Relaxed structures: SrZnAsF

Films of SrZnAsF with (100) faces were cut to different thicknesses. Each has the bulk's composition, and bare surfaces. The in-plane lattice was held at the bulk's, and all atoms relaxed.

The (100) surface of SrZnAsF (P4/nmm), 4.1 Å film, relaxed in HSE06 (VASP):
8
Lattice="4.1163 0 0 0 9.1746 0 0 0 15.0347" pbc="T T F"
As 2.058 8.036 6.067
Zn 0 0.058 6.638
F 0 3.998 6.641
Sr 2.058 2.993 7.435
Sr 0 6.181 7.599
F 2.058 5.177 8.394
Zn 2.058 9.117 8.397
As 0 1.138 8.968

The (100) surface of SrZnAsF (P4/nmm), 4.1 Å film, relaxed in PBEsol (VASP):
8
Lattice="4.0747 0 0 0 9.0232 0 0 0 15.0347" pbc="T T F"
As 2.037 7.892 6.043
F 0 3.958 6.625
Zn 0 0.055 6.674
Sr 2.037 2.931 7.364
Sr 0 6.092 7.671
F 2.037 5.065 8.41
Zn 2.037 8.968 8.36
As 0 1.131 8.992

The (100) surface of SrZnAsF (P4/nmm), 4.1 Å film, relaxed in r2SCAN (VASP):
8
Lattice="4.1025 0 0 0 9.1309 0 0 0 15.0347" pbc="T T F"
As 2.051 7.991 6.063
F 0 4.008 6.63
Zn 0 0.039 6.665
Sr 2.051 2.972 7.365
Sr 0 6.159 7.669
F 2.051 5.123 8.405
Zn 2.051 9.092 8.369
As 0 1.14 8.972

The (100) surface of SrZnAsF (P4/nmm), 6.1 Å film, relaxed in HSE06 (VASP):
12
Lattice="4.1163 0 0 0 9.1746 0 0 0 17.0694" pbc="T T F"
As 2.058 7.852 6.282
F 0 4.367 6.458
Sr 2.058 3.21 6.653
Zn 0 9.012 6.657
As 0 1.646 8.535
F 2.058 4.723 8.535
Sr 0 6.087 8.535
Zn 2.058 9.07 8.535
Sr 2.058 3.21 10.417
Zn 0 9.012 10.412
F 0 4.367 10.611
As 2.058 7.852 10.788

The (100) surface of SrZnAsF (P4/nmm), 6.1 Å film, relaxed in PBEsol (VASP):
12
Lattice="4.0747 0 0 0 9.0232 0 0 0 17.0694" pbc="T T F"
As 2.037 7.716 6.277
F 0 4.316 6.483
Sr 2.037 3.135 6.654
Zn 0 8.877 6.715
As 0 1.648 8.535
F 2.037 4.632 8.535
Sr 0 5.981 8.535
Zn 2.037 8.897 8.535
Sr 2.037 3.135 10.416
Zn 0 8.877 10.355
F 0 4.316 10.587
As 2.037 7.716 10.793

The (100) surface of SrZnAsF (P4/nmm), 6.1 Å film, relaxed in r2SCAN (VASP):
12
Lattice="4.1025 0 0 0 9.1309 0 0 0 17.0694" pbc="T T F"
As 2.051 7.821 6.282
F 0 4.373 6.491
Sr 2.051 3.183 6.645
Zn 0 8.969 6.697
As 0 1.644 8.535
F 2.051 4.685 8.535
Sr 0 6.042 8.535
Zn 2.051 9.011 8.535
Sr 2.051 3.183 10.424
Zn 0 8.969 10.373
F 0 4.373 10.578
As 2.051 7.821 10.787

The (100) surface of SrZnAsF (P4/nmm), 8.1 Å film, relaxed in HSE06 (VASP):
16
Lattice="4.1163 0 0 0 9.1746 0 0 0 19.1041" pbc="T T F"
F 0 4.231 6.409
As 2.058 7.782 6.363
Sr 2.058 3.066 6.707
Zn 0 8.982 6.682
Sr 0 5.951 8.335
F 2.058 4.583 8.532
Zn 2.058 9.136 8.529
As 0 1.583 8.553
Zn 0 0.038 10.575
F 0 4.591 10.572
As 2.058 7.592 10.551
Sr 2.058 3.224 10.769
Zn 2.058 0.193 12.422
Sr 0 6.109 12.397
As 0 1.393 12.741
F 2.058 4.944 12.695

The (100) surface of SrZnAsF (P4/nmm), 8.1 Å film, relaxed in PBEsol (VASP):
16
Lattice="4.0747 0 0 0 9.0232 0 0 0 19.1041" pbc="T T F"
F 0 4.15 6.415
As 2.037 7.73 6.36
Sr 2.037 2.96 6.706
Zn 0 8.917 6.768
Sr 0 5.848 8.326
F 2.037 4.492 8.517
As 0 1.625 8.633
Zn 2.037 9.015 8.559
Zn 0 0.008 10.545
As 2.037 7.398 10.471
F 0 4.531 10.587
Sr 2.037 3.175 10.778
Zn 2.037 0.106 12.337
Sr 0 6.063 12.398
As 0 1.293 12.744
F 2.037 4.874 12.689

The (100) surface of SrZnAsF (P4/nmm), 8.1 Å film, relaxed in r2SCAN (VASP):
16
Lattice="4.1025 0 0 0 9.1309 0 0 0 19.1041" pbc="T T F"
F 0 4.213 6.423
As 2.051 7.785 6.362
Sr 2.051 3.019 6.696
Zn 0 8.962 6.735
Sr 0 5.911 8.335
F 2.051 4.544 8.53
Zn 2.051 9.107 8.541
As 0 1.595 8.59
As 2.051 7.536 10.514
Zn 0 0.024 10.563
F 0 4.587 10.574
Sr 2.051 3.219 10.769
Zn 2.051 0.169 12.37
Sr 0 6.112 12.408
As 0 1.346 12.743
F 2.051 4.918 12.682
